Crystal record: U2Nb (P6/mmm)

U2Nb was modelled from U2Ti (P6/mmm) by replacing Ti by Nb.

r2SCAN: meta-GGA DFT (our DFT code), gave the structure
HSE06: hybrid DFT (our DFT code), relaxed for itself
PBEsol: plane-wave DFT (our DFT code), relaxed for itself

Computing times, on virtual CPUs of a shared AMD EPYC server
Method | k-points | One run
r2SCAN (our DFT code) | 9×9×13 | 39 s on 1 CPU
r2SCAN (VASP) | 9×9×13 | not given
PBEsol (our DFT code) | 9×9×13 | 16 s on 1 CPU
SCAN (VASP) | 9×9×13 | not given
OFR2 (VASP) | 9×9×13 | not given
HSE06 (our DFT code) | 7×7×11 | 1.8 min on 4 CPUs
One run is the wall time to compute the 3-atom cell from scratch, at fixed geometry with those k-points, plus any analysis of its bands, orbitals and charges, which differs between methods.

A machine-learned potential finds that this structure, once disturbed, distorts and gains at least 27 meV per atom. Spin-orbit coupling is left out of the properties listed below, though it is strong in a 5f shell. Spin-orbit coupling splits 5f bands by about 1 eV, so the gaps, masses and densities of states of a method without it are rough. HSE06 tends to make a metal's bands too wide and its moments too large, so a GGA is often nearer to measurement. The density of states is a broadened average over interpolated bands, and can be 20% or more from the value at the Fermi level itself.

The crystal is hexagonal (P6/mmm). Its primitive cell in JSON:
{"lattice_angstrom": [[4.8206, 0.0, 0.0], [-2.4103, 4.1748, 0.0], [0.0, 0.0, 2.8355]], "species": ["Nb", "U", "U"], "fractional": [[0.0, 0.0, 0.0], [0.3333, 0.6667, 0.5], [0.6667, 0.3333, 0.5]]}

Property | r2SCAN | HSE06 | PBEsol
Formation energy (eV/atom) | 0.014 | −0.008 | 0.022
Volume per atom (Å³) | 19.02 | 18.72 | 18.45
Bulk modulus (GPa) | n/a | n/a | 163
Density of states at E_F (states/eV per atom) | 1.41 | 0.95 | 1.50

It has no band gap in r2SCAN, and the states at the Fermi level are mainly U f. It has none in HSE06 either.

At 0 K, r2SCAN finds no imaginary vibration at the zone centre, though the machine-learned potential PET-MAD-S 1.6 finds it unstable, with imaginary vibration in a supercell of 48 atoms (down to 78i cm⁻¹).